Relaxed structures: Hf12Al3Sn

One point defect at a time was put into Hf12Al3Sn: Sn-on-Al antisite (site 1 of 2); Hf vacancy (site 1 of 5). The perfect cell has 32 atoms. Its lattice was held, and the atoms relaxed.

A neutral Sn-on-Al antisite (site 1 of 2) in Hf12Al3Sn (P4/mmm), 32-atom cell, relaxed in r2SCAN:
{"group": "I4/mmm", "cell": {"a": 6.11, "c": 35.113}, "sites": [["Al", "2a", 0, 0, 0], ["Al", "4e", 0, 0, 0.1243], ["Al", "4e", 0, 0, 0.3757], ["Hf", "4c", 0, 0.5, 0], ["Hf", "4d", 0, 0.5, 0.25], ["Hf", "8g", 0, 0.5, 0.1234], ["Hf", "16m", 0.2477, 0.2477, 0.0625], ["Hf", "16m", 0.2498, 0.2498, 0.3155], ["Sn", "2b", 0, 0, 0.5], ["Sn", "4e", 0, 0, 0.25]]}

A neutral Sn-on-Al antisite (site 1 of 2) in Hf12Al3Sn (P4/mmm), 32-atom cell, relaxed in PBEsol:
{"group": "I4/mmm", "cell": {"a": 6.058, "c": 34.804}, "sites": [["Al", "2a", 0, 0, 0], ["Al", "4e", 0, 0, 0.1242], ["Al", "4e", 0, 0, 0.3758], ["Hf", "4c", 0, 0.5, 0], ["Hf", "4d", 0, 0.5, 0.25], ["Hf", "8g", 0, 0.5, 0.1235], ["Hf", "16m", 0.2479, 0.2479, 0.0626], ["Hf", "16m", 0.2498, 0.2498, 0.3156], ["Sn", "2b", 0, 0, 0.5], ["Sn", "4e", 0, 0, 0.25]]}

A neutral Hf vacancy (site 1 of 5) in Hf12Al3Sn (P4/mmm), 32-atom cell, relaxed in r2SCAN:
{"group": "I4/mmm", "cell": {"a": 6.11, "c": 35.113}, "sites": [["Al", "4c", 0, 0.5, 0], ["Al", "8g", 0, 0.5, 0.1212], ["Hf", "2b", 0, 0, 0.5], ["Hf", "4e", 0, 0, 0.1211], ["Hf", "4e", 0, 0, 0.2493], ["Hf", "4e", 0, 0, 0.3802], ["Hf", "16m", 0.2493, 0.2493, 0.059], ["Hf", "16m", 0.2495, 0.2495, 0.3171], ["Sn", "4d", 0, 0.5, 0.25]]}

A neutral Hf vacancy (site 1 of 5) in Hf12Al3Sn (P4/mmm), 32-atom cell, relaxed in PBEsol:
{"group": "I4/mmm", "cell": {"a": 6.058, "c": 34.804}, "sites": [["Al", "4c", 0, 0.5, 0], ["Al", "8g", 0, 0.5, 0.1212], ["Hf", "2b", 0, 0, 0.5], ["Hf", "4e", 0, 0, 0.1212], ["Hf", "4e", 0, 0, 0.2494], ["Hf", "4e", 0, 0, 0.38], ["Hf", "16m", 0.2491, 0.2491, 0.0591], ["Hf", "16m", 0.2494, 0.2494, 0.3172], ["Sn", "4d", 0, 0.5, 0.25]]}
